Relaxed structures: TaSSe

Sheets with different numbers of (001) layers were taken from layered TaSSe, stacked as in the bulk. Indices refer to the conventional cell of the ordered crystal (P21/m). On the hexagonal axes of the simpler crystal in which S and Se aren't told apart, (001) is of the type {0001}. Each sheet stands free in vacuum, and its atoms and in-plane lattice relaxed.

A sheet of TaSSe (P21/m), 1 layer, relaxed in PBE+D3(BJ):
6
Lattice="5.8824 0 0 0 3.4052 0 0 0 16.3634" pbc="T T F"
Se 1.948 0 6.494
S 4.911 1.703 6.666
Ta 5.844 0 8.191
Ta 2.98 1.703 8.173
S 3.912 0 9.697
Se 0.993 1.703 9.87

A sheet of TaSSe (P21/m), 2 layers, relaxed in PBE+D3(BJ):
12
Lattice="5.8671 0 0 0 3.3975 0 0 0 22.5414" pbc="T T F"
Se 1.962 0 6.483
S 4.914 1.699 6.649
Ta 5.844 0 8.177
Ta 2.992 1.699 8.17
S 3.916 0 9.696
Se 1.003 1.699 9.853
Se 5.724 0 12.689
S 2.811 1.699 12.846
Ta 3.735 0 14.372
Ta 0.883 1.699 14.365
S 1.813 0 15.892
Se 4.765 1.699 16.059

A sheet of TaSSe (P21/m), 3 layers, relaxed in PBE+D3(BJ):
18
Lattice="5.8618 0 0 0 3.394 0 0 0 28.7195" pbc="T T F"
Se 1.966 0 6.478
S 4.915 1.697 6.645
Ta 5.845 0 8.174
Ta 2.994 1.697 8.167
S 3.919 0 9.694
Se 1.008 1.697 9.851
Se 5.737 0 12.681
S 2.823 1.697 12.83
Ta 3.745 0 14.358
Ta 0.904 1.697 14.361
S 1.825 0 15.89
Se 4.774 1.697 16.038
Se 3.641 0 18.868
S 0.73 1.697 19.025
Ta 4.665 1.697 20.545
Ta 1.654 0 20.552
S 5.595 0 22.075
Se 2.682 1.697 22.242

A sheet of TaSSe (P21/m), 5 layers, relaxed in PBE+D3(BJ):
30
Lattice="5.8589 0 0 0 3.3918 0 0 0 41.0756" pbc="T T F"
Se 1.965 0 6.492
S 4.912 1.696 6.659
Ta 5.842 0 8.19
Ta 2.992 1.696 8.183
S 3.917 0 9.71
Se 1.007 1.696 9.867
Se 5.738 0 12.689
S 2.826 1.696 12.838
Ta 3.748 0 14.367
Ta 0.907 1.696 14.37
S 1.829 0 15.899
Se 4.775 1.696 16.047
Se 3.663 0 18.859
S 0.75 1.696 19.007
Ta 1.673 0 20.536
Ta 4.691 1.696 20.539
S 5.613 0 22.069
Se 2.7 1.696 22.216
Se 1.588 0 25.029
S 4.534 1.696 25.177
Ta 5.457 0 26.705
Ta 2.616 1.696 26.708
S 3.538 0 28.238
Se 0.625 1.696 28.386
Se 5.356 0 31.208
S 2.446 1.696 31.365
Ta 3.371 0 32.893
Ta 0.521 1.696 32.886
S 1.451 0 34.416
Se 4.399 1.696 34.583
